Trigonal MgCd4O5 from first principles

MgCd4O5 was derived from MgZn4O5 (R-3m; itself made from ZnO by substitution) by replacing Zn by Cd.

How was it computed?
VASP relaxed the cell in PBE, with PBE PAW potentials (O, Mg, Cd), a 520 eV cutoff, Gaussian smearing of 0.1 eV. A copy was also relaxed with the machine-learned potential MACE-MPA-0 and r2SCAN (VASP).

Computing times, on virtual CPUs of a shared server
Method | k-points | One run
PBE (VASP) | 8×8×8 | 1.8 min on 2 CPUs
r2SCAN (VASP) | 8×8×8 | 3.9 min on 8 CPUs
MACE-MPA-0 | n/a | under 1 s on 1 CPU
One run is the wall time to compute the 10-atom cell from scratch, at fixed geometry with those k-points, plus any analysis of its bands, orbitals and charges, which differs between methods.

Where are the atoms?
{"space_group": "R-3m (No. 166, hexagonal axes)", "abc_angstrom": [3.297, 3.297, 41.009], "angles": [90, 90, 120], "sites": [["O", "6c", 0, 0, 0.0976], ["O", "3b", 0, 0, 0.5], ["O", "6c", 0, 0, 0.3058], ["Mg", "3a", 0, 0, 0], ["Cd", "6c", 0, 0, 0.3964], ["Cd", "6c", 0, 0, 0.2012]]}

Mg has 6 O at 2.21 Å; Cd has 6 O at 2.37 to 2.40 Å.

What does the calculation predict?
Property | Method and value
Band gap (eV) | PBE gives 0.04, r2SCAN gives 0.62
Formation energy (eV/atom) | PBE gives −1.324, MACE-MPA-0 gives −1.459
Volume per atom (Å³) | PBE gives 12.87, MACE-MPA-0 gives 12.80, r2SCAN gives 12.39
Bulk modulus (GPa) | MACE-MPA-0 gives 126

The PBE gap is so narrow that the bands may be crossed or inverted.

What is known of its stability?
At 0 K, MACE-MPA-0 finds no imaginary vibration in a supercell of 40 atoms.